Relaxed structures: AlAs

The crystal structure of AlAs was changed from zinc blende to wurtzite or rocksalt. The composition was held, and the atoms and the lattice relaxed within each structure's symmetry.

AlAs (F-43m), relaxed in LDA (VASP):
{"group": "F-43m", "cell": {"a": 5.645}, "sites": [["Al", "4a", 0, 0, 0], ["As", "4d", 0.25, 0.25, 0.75]]}

AlAs (Fm-3m), relaxed in LDA (VASP):
{"group": "Fm-3m", "cell": {"a": 5.222}, "sites": [["Al", "4b", 0, 0, 0.5], ["As", "4a", 0, 0, 0]]}
